Relaxed structures: Ga4N2PAs

In Ga4N2PAs, every Ga atom was replaced by B, Al or In. Each began in the structure of Ga4N2PAs, and the atoms and the lattice relaxed within its symmetry.

B4N2PAs (Cm), relaxed in PBEsol (Quantum ESPRESSO):
{"group": "Cm", "cell": {"a": 11.093, "b": 2.931, "c": 5.073, "beta": 117.2}, "sites": [["As", "2a", 0.0655, 0.5, 0.8961], ["B", "2a", 0.2647, 0, 0.599], ["B", "2a", 0.2713, 0.5, 0.1045], ["B", "2a", 0.4749, 0.5, 0.6331], ["B", "2a", 0.4804, 0, 0.1546], ["N", "2a", 0.3149, 0.5, 0.4809], ["N", "2a", 0.3194, 0, 0.9878], ["P", "2a", 0.0609, 0, 0.396]]}

Al4N2PAs (Cm), relaxed in r2SCAN (VASP):
{"group": "Cm", "cell": {"a": 13.127, "b": 3.494, "c": 6.065, "beta": 117.49}, "sites": [["Al", "2a", 0.2694, 0, 0.6036], ["Al", "2a", 0.2742, 0.5, 0.1061], ["Al", "2a", 0.4735, 0.5, 0.6357], ["Al", "2a", 0.477, 0, 0.1479], ["As", "2a", 0.0678, 0.5, 0.9006], ["N", "2a", 0.3113, 0.5, 0.4779], ["N", "2a", 0.3144, 0, 0.9811], ["P", "2a", 0.0644, 0, 0.3992]]}

Al4N2PAs (Cm), relaxed in PBEsol (Quantum ESPRESSO):
{"group": "Cm", "cell": {"a": 13.185, "b": 3.477, "c": 6.06, "beta": 117.36}, "sites": [["Al", "2a", 0.2701, 0, 0.604], ["Al", "2a", 0.2754, 0.5, 0.107], ["Al", "2a", 0.4722, 0.5, 0.6338], ["Al", "2a", 0.476, 0, 0.1472], ["As", "2a", 0.0689, 0.5, 0.9025], ["N", "2a", 0.3104, 0.5, 0.4767], ["N", "2a", 0.3138, 0, 0.98], ["P", "2a", 0.0652, 0, 0.4009]]}

In4N2PAs (Cm), relaxed in r2SCAN (VASP):
{"group": "Cm", "cell": {"a": 14.571, "b": 3.861, "c": 6.713, "beta": 117.42}, "sites": [["As", "2a", 0.0678, 0.5, 0.235], ["In", "2a", 0.2653, 0, 0.9308], ["In", "2a", 0.2701, 0.5, 0.4386], ["In", "2a", 0.4774, 0.5, 0.3152], ["In", "2a", 0.4821, 0, 0.8112], ["N", "2a", 0.3099, 0.5, 0.1435], ["N", "2a", 0.3139, 0, 0.6478], ["P", "2a", 0.0655, 0, 0.73]]}

In4N2PAs (Cm), relaxed in PBEsol (Quantum ESPRESSO):
{"group": "Cm", "cell": {"a": 14.557, "b": 3.829, "c": 6.651, "beta": 117.18}, "sites": [["As", "2a", 0.0691, 0.5, 0.2369], ["In", "2a", 0.2658, 0, 0.931], ["In", "2a", 0.2713, 0.5, 0.4399], ["In", "2a", 0.4755, 0.5, 0.3133], ["In", "2a", 0.4809, 0, 0.8098], ["N", "2a", 0.3093, 0.5, 0.1427], ["N", "2a", 0.3139, 0, 0.6479], ["P", "2a", 0.0663, 0, 0.7305]]}

Al4N2PAs (Cm), held on the lattice of Ga4N2PAs, relaxed in r2SCAN (VASP):
{"group": "Cm", "cell": {"a": 13.346, "b": 3.545, "c": 6.169, "beta": 117.51}, "sites": [["Al", "2a", 0.2692, 0, 0.6026], ["Al", "2a", 0.2734, 0.5, 0.1052], ["Al", "2a", 0.474, 0.5, 0.6358], ["Al", "2a", 0.4771, 0, 0.1483], ["As", "2a", 0.0666, 0.5, 0.9002], ["N", "2a", 0.3127, 0.5, 0.479], ["N", "2a", 0.3154, 0, 0.9826], ["P", "2a", 0.0635, 0, 0.3984]]}

Al4N2PAs (Cm), held on the lattice of Ga4N2PAs, relaxed in PBEsol (Quantum ESPRESSO):
{"group": "Cm", "cell": {"a": 13.356, "b": 3.529, "c": 6.137, "beta": 117.34}, "sites": [["Al", "2a", 0.27, 0, 0.6038], ["Al", "2a", 0.2749, 0.5, 0.1067], ["Al", "2a", 0.4726, 0.5, 0.634], ["Al", "2a", 0.4762, 0, 0.1477], ["As", "2a", 0.0678, 0.5, 0.9012], ["N", "2a", 0.3115, 0.5, 0.4778], ["N", "2a", 0.3147, 0, 0.9814], ["P", "2a", 0.0644, 0, 0.3994]]}
